Relaxed structures from a DFT study of interstitial Ru in Si2ON2 (Cmc21)

They can include metastable forms and reference structures, such as a clean host or a free molecule. Learned potentials proposed many of the starting structures, and made any amorphous part.

A periodic cell (N32O16RuSi32, charge +3, net moment 1 μB), relaxed in HSE06:
81
Lattice="8.8846 -5.5009 0 -8.8846 -5.5009 0 0 -5.5009 -9.712" pbc="T T T"
O 0.001 -9.858 -9.47
O -4.437 -12.619 -9.434
O 4.44 -12.618 -9.433
O 0.002 -15.311 -9.251
N -2.51 -14.431 -8.952
N 2.514 -14.431 -8.953
N -6.924 -11.696 -8.973
N -1.923 -11.703 -8.966
N 1.925 -11.703 -8.965
N 6.927 -11.696 -8.974
N -2.473 -8.946 -8.958
N 2.474 -8.945 -8.959
Si -1.556 -11.903 -7.304
Si 1.558 -11.903 -7.303
Si -2.767 -9.136 -7.289
Si 2.769 -9.136 -7.29
Si -5.862 -9.022 -7.32
Si 5.864 -9.023 -7.319
Si -1.661 -6.333 -7.324
Si 1.663 -6.333 -7.324
O 0.001 -12.55 -7.1
O 0.001 -6.145 -7.06
Ru 0.001 -4.106 -7.09
O -4.348 -9.44 -7.004
O 4.35 -9.441 -7.006
N -6.917 -10.247 -6.574
N 6.92 -10.247 -6.573
N -2.56 -13.075 -6.531
N 2.563 -13.075 -6.531
N -1.818 -10.373 -6.545
N 1.821 -10.373 -6.545
N -2.384 -7.611 -6.518
N 2.386 -7.612 -6.517
O 0.001 -4.225 -5
Si -1.549 -10.213 -4.841
Si 1.551 -10.214 -4.841
Si -2.813 -7.454 -4.842
Si 2.815 -7.453 -4.841
Si -5.955 -7.407 -4.846
Si 5.957 -7.408 -4.846
Si -1.645 -4.653 -4.823
Si 1.647 -4.653 -4.824
O -4.378 -7.095 -4.65
O 4.381 -7.096 -4.649
O 0.001 -9.902 -4.529
N -1.974 -11.705 -4.094
N 1.977 -11.705 -4.093
N -2.472 -8.957 -4.107
N 2.474 -8.957 -4.108
N -6.352 -8.927 -4.091
N 6.355 -8.927 -4.09
N -1.884 -6.176 -4.12
N 1.887 -6.176 -4.119
Si -2.847 -9.102 -2.433
Si 2.849 -9.101 -2.434
Si -7.318 -6.362 -2.426
Si 7.32 -6.362 -2.427
Si -1.563 -6.337 -2.418
Si 1.565 -6.337 -2.417
Si -2.908 -3.596 -2.406
Si 2.911 -3.596 -2.406
O 0.001 -12.217 -2.199
O -4.41 -9.445 -2.175
O 4.412 -9.445 -2.176
O 0.001 -6.659 -2.168
N -1.879 -10.323 -1.668
N 1.881 -10.323 -1.668
N -6.358 -7.581 -1.676
N -2.499 -7.581 -1.69
N 2.502 -7.581 -1.689
N 6.361 -7.581 -1.677
N -1.949 -4.828 -1.683
N 1.951 -4.828 -1.684
Si -2.874 -7.41 -0.026
Si 2.877 -7.409 -0.026
Si -7.281 -4.677 -0.002
Si -1.558 -4.686 -0.015
Si 1.56 -4.686 -0.016
Si 7.284 -4.677 -0.002
Si -2.889 -1.956 -0.015
Si 2.892 -1.955 -0.014

A periodic cell (N32O16RuSi32, charge +2, net moment 2 μB), relaxed in HSE06:
81
Lattice="8.8846 -5.5009 0 -8.8846 -5.5009 0 0 -5.5009 -9.712" pbc="T T T"
O -0.075 -15.279 -9.518
O -4.385 -12.517 -9.467
O 0.006 -9.786 -9.475
O 4.465 -12.657 -9.428
Ru 0.356 -13.198 -9.094
N -2.546 -14.481 -8.972
N 2.214 -14.26 -8.95
N -1.707 -11.833 -9.017
N 6.952 -11.74 -8.98
N -6.916 -11.616 -8.966
N 1.878 -11.634 -8.979
N -2.505 -9.015 -8.986
N 2.533 -8.869 -8.967
Si -1.574 -11.849 -7.263
Si -2.909 -9.107 -7.318
Si 6.007 -9.115 -7.28
Si -6.076 -9.011 -7.273
Si 2.888 -8.993 -7.282
Si -1.573 -6.367 -7.296
Si 1.567 -6.276 -7.284
Si 1.639 -11.726 -7.224
O -4.513 -9.392 -7.214
O 0.008 -6.655 -7.079
O 0.045 -12.106 -7.034
O 4.435 -9.384 -7.024
N -2.009 -10.361 -6.55
N -2.507 -7.612 -6.556
N -2.463 -13.109 -6.542
N 2.542 -12.99 -6.524
N 6.936 -10.358 -6.546
N -7.005 -10.242 -6.542
N 1.947 -10.222 -6.529
N 2.528 -7.484 -6.541
Si -1.59 -10.196 -4.875
Si 1.56 -10.1 -4.851
Si 6.017 -7.453 -4.863
Si -2.854 -7.446 -4.874
Si 2.883 -7.356 -4.862
Si -1.575 -4.695 -4.869
Si 1.547 -4.605 -4.854
Si -5.982 -7.358 -4.837
O -0.024 -9.832 -4.657
O -4.409 -7.068 -4.603
O 4.459 -7.073 -4.623
O -0.022 -4.307 -4.605
N -1.912 -11.722 -4.132
N 1.965 -11.613 -4.113
N -2.528 -8.968 -4.127
N 6.35 -8.977 -4.12
N -6.4 -8.866 -4.112
N 2.475 -8.857 -4.103
N -1.885 -6.229 -4.125
N 1.949 -6.114 -4.114
Si -2.888 -9.114 -2.461
Si 2.883 -9.034 -2.451
Si -1.545 -6.368 -2.451
Si 7.322 -6.372 -2.458
Si -7.306 -6.293 -2.451
Si 1.589 -6.271 -2.45
Si -2.876 -3.623 -2.446
Si 2.875 -3.523 -2.446
O 0.017 -12.128 -2.179
O -4.458 -9.39 -2.183
O 4.431 -9.41 -2.169
O 0.036 -6.673 -2.114
N -1.992 -10.376 -1.702
N 1.923 -10.262 -1.693
N -2.46 -7.62 -1.696
N 6.41 -7.62 -1.69
N -6.353 -7.507 -1.68
N 2.554 -7.499 -1.7
N -1.946 -4.871 -1.689
N 1.935 -4.76 -1.688
Si -7.348 -4.683 -0.051
Si -2.852 -7.467 -0.038
Si 2.917 -7.34 -0.049
Si -1.533 -4.704 -0.037
Si 7.205 -4.737 -0.039
Si 1.571 -4.554 -0.034
Si -2.842 -1.993 -0.023
Si 2.923 -1.857 -0.016

A periodic cell (N32O16RuSi32, charge +1, net moment 1 μB), relaxed in HSE06:
81
Lattice="8.8846 -5.5009 0 -8.8846 -5.5009 0 0 -5.5009 -9.712" pbc="T T T"
O 4.453 -12.64 -9.454
O -4.374 -12.512 -9.478
O 0.009 -9.763 -9.483
O -0.082 -15.346 -9.447
Ru 0.452 -13.204 -9.166
N -2.566 -14.485 -8.976
N 2.31 -14.3 -8.958
N -1.709 -11.813 -9.003
N 6.931 -11.743 -8.974
N -6.911 -11.611 -8.972
N 1.92 -11.594 -8.964
N -2.513 -9.013 -8.984
N 2.537 -8.86 -8.975
Si -1.547 -11.858 -7.257
Si -2.905 -9.111 -7.312
Si 5.999 -9.11 -7.286
Si -6.065 -9.013 -7.283
Si 2.876 -9.01 -7.288
Si -1.577 -6.365 -7.298
Si 1.57 -6.277 -7.297
Si 1.592 -11.758 -7.247
O -4.5 -9.393 -7.164
O 0.007 -6.648 -7.081
O 4.428 -9.387 -7.02
O 0.026 -12.086 -6.879
N -2.501 -7.613 -6.551
N -2.475 -13.106 -6.545
N 2.537 -12.996 -6.528
N -2.009 -10.362 -6.548
N 6.925 -10.357 -6.548
N -6.99 -10.252 -6.547
N 1.938 -10.238 -6.537
N 2.519 -7.496 -6.545
Si -1.59 -10.197 -4.878
Si 1.556 -10.11 -4.865
Si -2.863 -7.448 -4.874
Si 2.88 -7.364 -4.869
Si 6.017 -7.45 -4.868
Si -1.581 -4.695 -4.874
Si 1.553 -4.612 -4.865
Si -5.997 -7.36 -4.849
O -0.026 -9.834 -4.645
O -4.421 -7.082 -4.606
O 4.457 -7.085 -4.627
O -0.021 -4.329 -4.616
N -1.925 -11.717 -4.122
N 1.965 -11.613 -4.108
N -2.521 -8.965 -4.122
N 6.361 -8.969 -4.118
N -6.412 -8.866 -4.112
N 2.469 -8.863 -4.11
N -1.916 -6.217 -4.127
N 1.969 -6.111 -4.119
Si -2.882 -9.108 -2.453
Si 2.871 -9.032 -2.452
Si -1.55 -6.363 -2.458
Si 1.592 -6.269 -2.457
Si 7.316 -6.368 -2.449
Si -7.308 -6.285 -2.445
Si -2.878 -3.622 -2.445
Si 2.87 -3.518 -2.447
O 0.013 -12.139 -2.189
O -4.457 -9.383 -2.193
O 4.426 -9.416 -2.187
O 0.033 -6.663 -2.208
N -1.986 -10.37 -1.691
N 1.904 -10.254 -1.691
N -2.458 -7.614 -1.693
N 6.404 -7.62 -1.687
N -6.35 -7.501 -1.68
N 2.561 -7.493 -1.714
N -1.947 -4.867 -1.685
N 1.931 -4.754 -1.693
Si -2.83 -7.457 -0.027
Si 2.889 -7.341 -0.045
Si -7.359 -4.652 -0.037
Si -1.529 -4.704 -0.027
Si 7.218 -4.735 -0.021
Si 1.577 -4.559 -0.029
Si -2.862 -1.99 -0.02
Si 2.929 -1.845 -0.012

A periodic cell (N32O16RuSi32), relaxed in HSE06:
81
Lattice="8.8846 -5.5009 0 -8.8846 -5.5009 0 0 -5.5009 -9.712" pbc="T T T"
Si -7.291 -10.181 -9.671
Si -1.572 -10.165 -9.71
Si 1.576 -10.166 -9.71
Si 7.293 -10.181 -9.671
Si -2.868 -7.417 -9.71
Si 2.872 -7.416 -9.71
O -4.442 -12.587 -9.476
O 4.445 -12.59 -9.475
O 0.002 -9.875 -9.502
O 0.001 -15.354 -9.265
N -2.53 -14.425 -8.963
N 2.531 -14.424 -8.963
N -6.939 -11.692 -8.976
N -1.947 -11.676 -8.955
N 1.951 -11.676 -8.954
N 6.941 -11.692 -8.976
N -2.483 -8.922 -8.957
N 2.487 -8.922 -8.957
O 0.001 -7.44 -7.443
Si -1.339 -6.44 -7.351
Si 1.34 -6.441 -7.351
Si -1.569 -11.828 -7.284
Si 1.573 -11.828 -7.284
Si -5.94 -9.054 -7.297
Si 5.942 -9.053 -7.297
Si -2.803 -9.045 -7.273
Si 2.805 -9.044 -7.273
O 0.001 -12.199 -7.052
O -4.378 -9.347 -7.026
O 4.381 -9.345 -7.023
Ru 0.001 -4.542 -7.013
N -2.514 -13.056 -6.529
N 2.517 -13.056 -6.528
N -6.823 -10.319 -6.549
N -1.913 -10.318 -6.525
N 1.916 -10.319 -6.525
N 6.825 -10.319 -6.549
N -2.435 -7.543 -6.519
N 2.437 -7.543 -6.518
Si -5.999 -7.404 -4.855
Si -2.849 -7.42 -4.874
Si 2.852 -7.42 -4.874
Si 6.002 -7.405 -4.855
Si -1.662 -4.681 -4.876
Si 1.665 -4.681 -4.876
O 0.002 -4.384 -4.913
Si -1.565 -10.169 -4.85
Si 1.568 -10.169 -4.85
O 0.002 -9.873 -4.571
O -4.424 -7.111 -4.614
O 4.427 -7.111 -4.614
N -1.967 -11.668 -4.087
N 1.97 -11.668 -4.086
N -6.402 -8.913 -4.085
N -2.472 -8.918 -4.094
N 2.475 -8.917 -4.094
N 6.405 -8.913 -4.086
N -1.949 -6.166 -4.09
N 1.952 -6.166 -4.09
Si -2.842 -9.07 -2.423
Si 2.845 -9.07 -2.423
Si -7.313 -6.323 -2.417
Si -1.577 -6.31 -2.418
Si 1.58 -6.311 -2.418
Si 7.315 -6.322 -2.417
Si -2.89 -3.566 -2.417
Si 2.893 -3.566 -2.417
O 0.001 -12.177 -2.204
O -4.418 -9.401 -2.196
O 4.42 -9.401 -2.196
O 0.001 -6.61 -2.193
N -1.893 -10.296 -1.654
N 1.896 -10.297 -1.654
N -6.368 -7.558 -1.676
N -2.484 -7.56 -1.669
N 2.487 -7.56 -1.668
N 6.371 -7.558 -1.677
N -1.965 -4.808 -1.668
N 1.968 -4.808 -1.668
Si -2.875 -7.408 -0.002
Si 2.878 -7.409 -0.002

A periodic cell (N32O16RuSi32, charge -1, net moment 1 μB), relaxed in HSE06:
81
Lattice="8.8846 -5.5009 0 -8.8846 -5.5009 0 0 -5.5009 -9.712" pbc="T T T"
O -0.007 -15.291 -9.54
O -4.465 -12.597 -9.503
O 4.451 -12.596 -9.505
O -0.007 -9.88 -9.506
N -2.513 -14.421 -8.989
N 2.499 -14.42 -8.989
N -6.97 -11.668 -8.995
N -1.98 -11.673 -8.973
N 1.965 -11.673 -8.972
N 6.955 -11.669 -8.995
N -2.484 -8.915 -8.974
N 2.469 -8.915 -8.974
Si -1.594 -11.817 -7.31
Si 1.579 -11.817 -7.31
Si -6.013 -9.09 -7.31
Si -2.87 -9.057 -7.305
Si 2.855 -9.057 -7.305
Si 5.998 -9.09 -7.31
Si -1.534 -6.339 -7.313
Si 1.519 -6.338 -7.313
O -0.008 -12.14 -7.097
O -4.441 -9.404 -7.078
O 4.426 -9.404 -7.079
O -0.008 -6.91 -7.145
N -2.495 -13.076 -6.553
N 2.479 -13.076 -6.553
N -6.941 -10.335 -6.563
N -1.952 -10.309 -6.552
N 1.938 -10.309 -6.552
N 6.927 -10.335 -6.563
N -2.523 -7.547 -6.562
N 2.507 -7.547 -6.562
Ru -0.007 -3.936 -6.578
Si -1.585 -10.157 -4.878
Si 1.571 -10.157 -4.878
Si -6.027 -7.439 -4.87
Si -2.86 -7.37 -4.883
Si 2.845 -7.37 -4.883
Si 6.011 -7.439 -4.87
Si -1.291 -4.588 -4.769
Si 1.275 -4.588 -4.768
O -0.007 -9.857 -4.64
O -4.45 -7.103 -4.643
O 4.436 -7.099 -4.644
N -1.968 -11.666 -4.129
N 1.954 -11.665 -4.129
N -6.438 -8.922 -4.121
N -2.493 -8.903 -4.136
N 2.48 -8.903 -4.136
N 6.421 -8.922 -4.121
N -1.9 -6.16 -4.145
N 1.883 -6.161 -4.145
O -0.008 -4.473 -3.658
Si -2.881 -9.05 -2.469
Si 2.866 -9.05 -2.468
Si -7.314 -6.315 -2.46
Si -1.546 -6.306 -2.468
Si 1.529 -6.307 -2.468
Si 7.3 -6.315 -2.46
Si -2.862 -3.574 -2.466
Si 2.846 -3.575 -2.466
O -0.007 -12.102 -2.221
O -4.454 -9.366 -2.238
O 4.438 -9.364 -2.235
O -0.009 -6.71 -2.105
N -1.975 -10.307 -1.706
N 1.96 -10.308 -1.706
N -6.414 -7.566 -1.695
N 6.4 -7.566 -1.695
N -2.505 -7.549 -1.709
N 2.489 -7.549 -1.708
N -2.004 -4.834 -1.671
N 1.988 -4.835 -1.672
Si -2.89 -7.41 -0.041
Si 2.875 -7.41 -0.042
Si -7.314 -4.656 -0.038
Si -1.588 -4.672 -0.027
Si 1.573 -4.672 -0.027
Si 7.3 -4.656 -0.038
Si -2.857 -1.91 -0.028
Si 2.842 -1.91 -0.027

A periodic cell (N32O16RuSi32, charge -2), relaxed in HSE06:
81
Lattice="8.8846 -5.5009 0 -8.8846 -5.5009 0 0 -5.5009 -9.712" pbc="T T T"
O -0.015 -15.263 -9.53
O -4.488 -12.59 -9.515
O 4.46 -12.592 -9.515
O -0.014 -9.914 -9.518
N -2.544 -14.416 -8.982
N 2.513 -14.416 -8.982
N -6.99 -11.658 -8.983
N -1.995 -11.671 -8.971
N 1.968 -11.671 -8.97
N 6.961 -11.658 -8.983
N -2.47 -8.906 -8.975
N 2.443 -8.906 -8.975
O -0.015 -7.387 -7.476
Si -1.597 -11.826 -7.307
Si 1.569 -11.826 -7.307
Si -5.978 -9.078 -7.3
Si 5.949 -9.078 -7.301
Si -2.814 -9.022 -7.295
Si 2.786 -9.022 -7.294
Si -1.348 -6.371 -7.301
Si 1.319 -6.371 -7.3
O -0.015 -12.179 -7.1
O -4.391 -9.329 -7.083
O 4.363 -9.33 -7.079
Ru -0.013 -4.507 -6.771
N -2.528 -13.054 -6.558
N 2.499 -13.054 -6.557
N -1.932 -10.311 -6.55
N 1.903 -10.311 -6.551
N -6.809 -10.337 -6.534
N 6.782 -10.337 -6.535
N -2.452 -7.534 -6.536
N 2.423 -7.534 -6.536
Si -1.59 -10.161 -4.873
Si 1.562 -10.161 -4.873
Si -6.033 -7.447 -4.875
Si -2.864 -7.384 -4.891
Si 2.836 -7.384 -4.891
Si 6.004 -7.446 -4.876
Si -1.35 -4.68 -4.846
Si 1.321 -4.681 -4.846
O -0.014 -9.867 -4.605
O -4.455 -7.12 -4.639
O 4.427 -7.118 -4.639
N -1.981 -11.669 -4.125
N 1.953 -11.668 -4.124
N -6.467 -8.93 -4.139
N -2.504 -8.914 -4.127
N 2.476 -8.914 -4.128
N 6.437 -8.931 -4.14
N -1.937 -6.183 -4.111
N 1.907 -6.184 -4.11
O -0.014 -4.397 -3.823
Si -2.898 -9.054 -2.462
Si 2.869 -9.054 -2.462
Si -7.318 -6.306 -2.453
Si -1.567 -6.31 -2.452
Si 1.538 -6.311 -2.451
Si 7.289 -6.306 -2.454
Si -2.848 -3.568 -2.483
Si 2.818 -3.568 -2.483
O -0.015 -12.082 -2.225
O -4.477 -9.358 -2.25
O 4.448 -9.358 -2.249
O -0.015 -6.681 -2.118
N -1.99 -10.303 -1.692
N 1.961 -10.303 -1.692
N -6.431 -7.566 -1.694
N -2.516 -7.555 -1.695
N 2.487 -7.555 -1.695
N 6.402 -7.566 -1.695
N -2.002 -4.828 -1.673
N 1.973 -4.829 -1.673
Si -2.913 -7.41 -0.029
Si 2.884 -7.411 -0.029
Si -7.315 -4.656 -0.012
Si -1.596 -4.67 -0.023
Si 1.569 -4.67 -0.022
Si 7.285 -4.655 -0.012
Si -2.836 -1.894 -0.014
Si 2.808 -1.893 -0.014

A periodic cell (N32O16RuSi32, charge -3, net moment 1 μB), relaxed in HSE06:
81
Lattice="8.8846 -5.5009 0 -8.8846 -5.5009 0 0 -5.5009 -9.712" pbc="T T T"
O 0.001 -15.23 -9.657
O -4.471 -12.609 -9.513
O 4.474 -12.609 -9.514
O 0.002 -9.937 -9.516
N -2.516 -14.426 -8.971
N 2.518 -14.426 -8.972
N -6.986 -11.669 -8.997
N -1.989 -11.678 -8.957
N 1.992 -11.678 -8.957
N 6.988 -11.67 -8.998
N -2.457 -8.913 -8.967
N 2.46 -8.913 -8.968
O 0.001 -7.495 -7.514
Si -1.587 -11.833 -7.295
Si 1.59 -11.832 -7.295
Si -5.981 -9.104 -7.283
Si 5.983 -9.104 -7.282
Si -2.801 -9.019 -7.284
Si 2.803 -9.018 -7.284
Si -1.275 -6.386 -7.318
Si 1.277 -6.386 -7.317
O 0.001 -12.144 -7.109
O -4.38 -9.322 -7.087
O 4.382 -9.32 -7.084
Ru 0.001 -4.553 -6.676
N -2.513 -13.063 -6.551
N 2.516 -13.062 -6.551
N -6.776 -10.372 -6.521
N 6.778 -10.373 -6.522
N -1.932 -10.319 -6.54
N 1.935 -10.318 -6.541
N -2.42 -7.538 -6.534
N 2.421 -7.538 -6.533
Si -1.579 -10.16 -4.868
Si 1.583 -10.16 -4.869
Si -6.021 -7.456 -4.87
Si 6.024 -7.455 -4.87
Si -2.839 -7.369 -4.895
Si 2.842 -7.368 -4.895
Si -1.29 -4.65 -4.799
Si 1.292 -4.65 -4.799
O 0.002 -9.876 -4.608
O -4.44 -7.132 -4.643
O 4.443 -7.129 -4.645
N -1.971 -11.668 -4.119
N 1.974 -11.668 -4.118
N -6.457 -8.925 -4.112
N -2.485 -8.908 -4.121
N 2.488 -8.908 -4.123
N 6.458 -8.925 -4.112
N -1.93 -6.175 -4.093
N 1.932 -6.176 -4.093
O 0.001 -4.515 -3.655
Si -2.881 -9.05 -2.457
Si 2.883 -9.049 -2.458
Si -2.832 -3.573 -2.467
Si 2.833 -3.572 -2.467
Si -7.296 -6.308 -2.448
Si -1.538 -6.307 -2.446
Si 1.54 -6.308 -2.445
Si 7.298 -6.308 -2.448
O 0.001 -12.068 -2.228
O -4.46 -9.349 -2.239
O 4.462 -9.349 -2.239
O 0.001 -6.721 -2.076
N -1.999 -10.313 -1.691
N 2.001 -10.313 -1.692
N -6.42 -7.572 -1.684
N -2.495 -7.556 -1.685
N 2.498 -7.557 -1.685
N 6.423 -7.572 -1.685
N -2.001 -4.838 -1.651
N 2.004 -4.839 -1.651
Si -2.892 -7.424 -0.02
Si 2.895 -7.424 -0.019
Si -7.309 -4.662 -0.013
Si -1.585 -4.679 -0.008
Si 1.588 -4.68 -0.008
Si 7.311 -4.662 -0.012
Si -2.817 -1.899 -0.007
Si 2.82 -1.899 -0.007

A periodic cell (N32O16RuSi32, charge +4), relaxed in HSE06:
81
Lattice="8.8846 -5.5009 0 -8.8846 -5.5009 0 0 -5.5009 -9.712" pbc="T T T"
O 0.001 -9.835 -9.469
O -4.408 -12.672 -9.414
O 4.412 -12.668 -9.413
O 0.002 -15.352 -9.271
N -6.887 -11.7 -8.977
N -1.916 -11.693 -8.963
N 1.919 -11.692 -8.963
N 6.893 -11.701 -8.978
N -2.485 -8.952 -8.955
N 2.485 -8.95 -8.954
N -2.424 -14.42 -8.915
N 2.43 -14.419 -8.916
Si -1.56 -11.894 -7.302
Si 1.561 -11.893 -7.302
Si -2.788 -9.146 -7.29
Si 2.789 -9.147 -7.289
Si -5.883 -9.005 -7.307
Si 5.885 -9.007 -7.307
Si -1.657 -6.363 -7.343
Si 1.661 -6.362 -7.343
Ru 0.001 -15.033 -7.174
O 0 -12.567 -7.116
O 0.002 -6.11 -7.13
O -4.381 -9.46 -7.008
O 4.383 -9.463 -7.013
N -7.013 -10.236 -6.585
N 7.015 -10.237 -6.585
N -2.549 -13.072 -6.517
N 2.549 -13.071 -6.517
N -1.83 -10.371 -6.537
N 1.832 -10.371 -6.537
N -2.394 -7.614 -6.517
N 2.397 -7.613 -6.517
O 0.001 -4.167 -5.04
Si -1.548 -10.214 -4.833
Si 1.55 -10.213 -4.833
Si -5.949 -7.399 -4.834
Si -2.808 -7.447 -4.835
Si 2.81 -7.447 -4.836
Si 5.951 -7.4 -4.834
Si -1.623 -4.637 -4.803
Si 1.626 -4.636 -4.803
O -4.373 -7.082 -4.654
O 4.376 -7.085 -4.651
O 0.001 -9.897 -4.532
N -1.973 -11.706 -4.086
N 1.976 -11.705 -4.086
N -2.471 -8.953 -4.108
N 2.472 -8.952 -4.107
N -6.339 -8.93 -4.092
N 6.343 -8.93 -4.092
N -1.866 -6.168 -4.124
N 1.869 -6.168 -4.125
Si -2.846 -9.099 -2.436
Si 2.848 -9.098 -2.436
Si -7.319 -6.373 -2.423
Si 7.321 -6.374 -2.423
Si -1.558 -6.335 -2.413
Si 1.561 -6.334 -2.414
Si -2.919 -3.603 -2.403
Si 2.922 -3.602 -2.403
O 0.001 -12.223 -2.181
O -4.403 -9.452 -2.166
O 4.405 -9.452 -2.168
O 0.001 -6.659 -2.162
N -1.886 -10.33 -1.673
N 1.888 -10.329 -1.673
N -6.346 -7.585 -1.675
N -2.49 -7.584 -1.687
N 2.494 -7.582 -1.688
N 6.348 -7.586 -1.675
N -1.951 -4.827 -1.683
N 1.953 -4.826 -1.683
Si -2.843 -7.403 -0.026
Si 2.847 -7.402 -0.026
Si -7.274 -4.703 -0.019
Si -1.553 -4.676 -0.016
Si 1.554 -4.675 -0.016
Si 7.279 -4.704 -0.019
Si -2.914 -1.972 -0.017
Si 2.917 -1.972 -0.017

A periodic cell (N32O16RuSi32, charge -4), relaxed in HSE06:
81
Lattice="8.8846 -5.5009 0 -8.8846 -5.5009 0 0 -5.5009 -9.712" pbc="T T T"
Si 7.51 -10.125 -9.571
O -4.447 -12.625 -9.519
O 4.451 -12.616 -9.523
Si -7.526 -10.127 -9.541
O 0.002 -9.919 -9.521
N -6.958 -11.697 -8.999
N -1.974 -11.678 -8.954
N 1.976 -11.681 -8.951
N 6.967 -11.694 -9.005
N -2.474 -8.922 -8.969
N 2.479 -8.926 -8.967
N -2.498 -14.419 -8.944
N 2.505 -14.421 -8.941
O 0.003 -7.454 -7.471
Si -1.297 -6.373 -7.362
Si 1.308 -6.377 -7.358
Si -1.588 -11.827 -7.289
Si 1.589 -11.83 -7.286
Si -5.993 -9.095 -7.274
Si 5.998 -9.094 -7.277
Si -2.81 -9.015 -7.283
Si 2.816 -9.02 -7.282
O 0 -12.147 -7.079
O -4.389 -9.314 -7.065
O 4.395 -9.32 -7.065
Ru 0.009 -4.554 -6.865
N -2.504 -13.056 -6.531
N 2.503 -13.059 -6.527
N -6.778 -10.365 -6.486
N 6.791 -10.359 -6.49
N -1.938 -10.315 -6.534
N 1.943 -10.318 -6.531
N -2.424 -7.533 -6.534
N 2.43 -7.539 -6.53
Si -1.583 -10.167 -4.854
Si 1.588 -10.169 -4.851
Si 6.028 -7.451 -4.851
Si -2.833 -7.387 -4.886
Si 2.836 -7.39 -4.881
Si -6.027 -7.453 -4.848
Si -1.272 -4.663 -4.844
Si 1.276 -4.666 -4.843
O 0.003 -9.884 -4.624
O -4.437 -7.142 -4.638
O 4.44 -7.138 -4.635
N -1.971 -11.668 -4.098
N 1.973 -11.67 -4.093
N -6.48 -8.933 -4.126
N -2.478 -8.916 -4.102
N 2.483 -8.92 -4.099
N 6.48 -8.932 -4.128
N -1.913 -6.184 -4.106
N 1.911 -6.189 -4.103
O 0.001 -4.475 -3.703
Si -2.821 -3.581 -2.481
Si 2.82 -3.582 -2.48
Si -2.868 -9.095 -2.417
Si 2.866 -9.101 -2.411
Si -7.288 -6.279 -2.397
Si -1.546 -6.324 -2.448
Si 1.548 -6.328 -2.445
Si 7.289 -6.281 -2.403
O -4.474 -9.338 -2.275
O 4.473 -9.339 -2.271
O 0 -12.056 -2.22
O 0 -6.692 -2.092
N -6.434 -7.599 -1.686
N -2.489 -7.57 -1.684
N 2.49 -7.573 -1.68
N 6.433 -7.596 -1.689
N 2.003 -4.854 -1.654
N -2 -4.85 -1.656
N -2.068 -10.356 -1.614
N 2.063 -10.356 -1.607
O -0.002 -9.467 -0.522
Si -2.867 -7.446 -0.015
Si 2.87 -7.448 -0.011
Si -1.588 -4.678 -0.011
Si 1.591 -4.681 -0.01
Si -2.841 -1.9 -0.025
Si 2.844 -1.903 -0.023

A periodic cell (N32O16RuSi32, charge +2), relaxed in HSE06:
81
Lattice="8.8846 -5.5009 0 -8.8846 -5.5009 0 0 -5.5009 -9.712" pbc="T T T"
O -0.093 -15.274 -9.479
O -4.378 -12.498 -9.462
O 0.002 -9.767 -9.471
O 4.469 -12.649 -9.435
Ru 0.356 -13.049 -9.117
N -2.571 -14.49 -8.979
N -1.69 -11.839 -9.044
N 6.951 -11.749 -8.98
N -6.911 -11.586 -8.956
N 1.902 -11.595 -8.975
N -2.511 -9.026 -8.994
N 2.525 -8.842 -8.962
N 2.214 -14.23 -8.934
Si -1.566 -11.885 -7.29
Si -2.891 -9.127 -7.323
Si 5.988 -9.129 -7.287
Si -6.062 -9.007 -7.272
Si 2.867 -8.986 -7.277
Si -1.573 -6.374 -7.298
Si 1.567 -6.26 -7.279
O 0.077 -12.276 -7.175
Si 1.669 -11.735 -7.231
O -4.496 -9.406 -7.199
O 0.009 -6.642 -7.074
O 4.413 -9.385 -7.014
N -1.958 -10.387 -6.568
N -2.491 -7.633 -6.557
N -2.464 -13.122 -6.55
N 2.573 -12.981 -6.516
N 6.915 -10.371 -6.548
N -6.992 -10.233 -6.532
N 1.912 -10.224 -6.526
N 2.516 -7.481 -6.531
Si -1.585 -10.214 -4.876
Si -2.847 -7.461 -4.878
Si 6.014 -7.462 -4.868
Si 2.879 -7.348 -4.856
Si -1.58 -4.706 -4.874
Si 1.56 -10.097 -4.837
Si -5.971 -7.35 -4.826
Si 1.547 -4.597 -4.849
O -0.025 -9.842 -4.638
O -4.397 -7.072 -4.593
O 4.46 -7.071 -4.629
O -0.028 -4.311 -4.611
N -1.905 -11.739 -4.133
N 1.976 -11.603 -4.1
N -2.534 -8.989 -4.136
N 6.341 -8.987 -4.127
N -6.408 -8.853 -4.105
N 2.471 -8.849 -4.095
N -1.877 -6.243 -4.131
N 1.954 -6.104 -4.102
Si -2.894 -9.129 -2.465
Si -1.548 -6.381 -2.457
Si 7.325 -6.378 -2.454
Si -2.881 -3.628 -2.451
Si 2.873 -9.031 -2.439
Si -7.304 -6.28 -2.435
Si 1.582 -6.263 -2.442
Si 2.869 -3.512 -2.44
O 0.02 -12.135 -2.18
O -4.466 -9.4 -2.185
O 4.425 -9.403 -2.165
O 0.034 -6.706 -2.118
N -1.992 -10.382 -1.7
N 1.906 -10.246 -1.675
N -2.47 -7.63 -1.706
N 6.414 -7.63 -1.692
N -6.346 -7.494 -1.67
N 2.534 -7.497 -1.685
N -1.943 -4.878 -1.701
N 1.916 -4.744 -1.687
Si -2.857 -7.476 -0.048
Si 2.918 -7.33 -0.04
Si -1.529 -4.703 -0.049
Si 7.213 -4.739 -0.032
Si -7.374 -4.643 -0.026
Si 1.568 -4.528 -0.031
Si -2.841 -1.997 -0.025
Si 2.924 -1.827 -0.005
